Relaxed structures: Sc4Co7Ge6

One point defect at a time was put into Sc4Co7Ge6: Sc vacancy; Sc-on-Co antisite (6-fold site); Ge vacancy. The perfect cell has 34 atoms. Its lattice was held, and the atoms relaxed.

Sc4Co7Ge6 (Im-3m), relaxed in LDA:
{"group": "Im-3m", "cell": {"a": 7.66}, "sites": [["Co", "2a", 0, 0, 0], ["Co", "12d", 0, 0.25, 0.5], ["Ge", "12e", 0, 0, 0.3165], ["Sc", "8c", 0.25, 0.25, 0.25]]}

A neutral Sc vacancy in Sc4Co7Ge6 (Im-3m), 34-atom cell, relaxed in LDA:
{"group": "R-3m", "cell": {"a": 10.834, "c": 13.268}, "sites": [["Co", "6c", 0, 0, 0.2434], ["Co", "18f", 0, 0.2535, 0], ["Co", "18g", 0, 0.2481, 0.5], ["Ge", "18h", 0.0993, 0.1987, 0.6401], ["Ge", "18h", 0.1067, 0.2135, 0.1422], ["Sc", "3a", 0, 0, 0], ["Sc", "9d", 0, 0.5, 0.5], ["Sc", "9e", 0, 0.5, 0]]}

A neutral Sc-on-Co antisite (6-fold site) in Sc4Co7Ge6 (Im-3m), 34-atom cell, relaxed in LDA:
{"group": "Pm-3m", "cell": {"a": 7.66}, "sites": [["Co", "1b", 0.5, 0.5, 0.5], ["Co", "12h", 0, 0.2534, 0.5], ["Ge", "6e", 0, 0, 0.333], ["Ge", "6f", 0.1845, 0.5, 0.5], ["Sc", "1a", 0, 0, 0], ["Sc", "8g", 0.2518, 0.2518, 0.2518]]}

A neutral Ge vacancy in Sc4Co7Ge6 (Im-3m), 34-atom cell, relaxed in LDA:
{"group": "P4mm", "cell": {"a": 7.66, "c": 7.66}, "sites": [["Co", "1a", 0, 0, 0.0233], ["Co", "1b", 0.5, 0.5, 0.4938], ["Co", "2c", 0, 0.5, 0.251], ["Co", "2c", 0, 0.5, 0.7509], ["Co", "4e", 0, 0.2473, 0.5004], ["Co", "4f", 0.2493, 0.5, 0.9949], ["Ge", "1a", 0, 0, 0.3303], ["Ge", "1b", 0.5, 0.5, 0.1759], ["Ge", "1b", 0.5, 0.5, 0.8087], ["Ge", "4e", 0, 0.3154, 0.0014], ["Ge", "4f", 0.184, 0.5, 0.5026], ["Sc", "4d", 0.2389, 0.2389, 0.7448], ["Sc", "4d", 0.2524, 0.2524, 0.251]]}
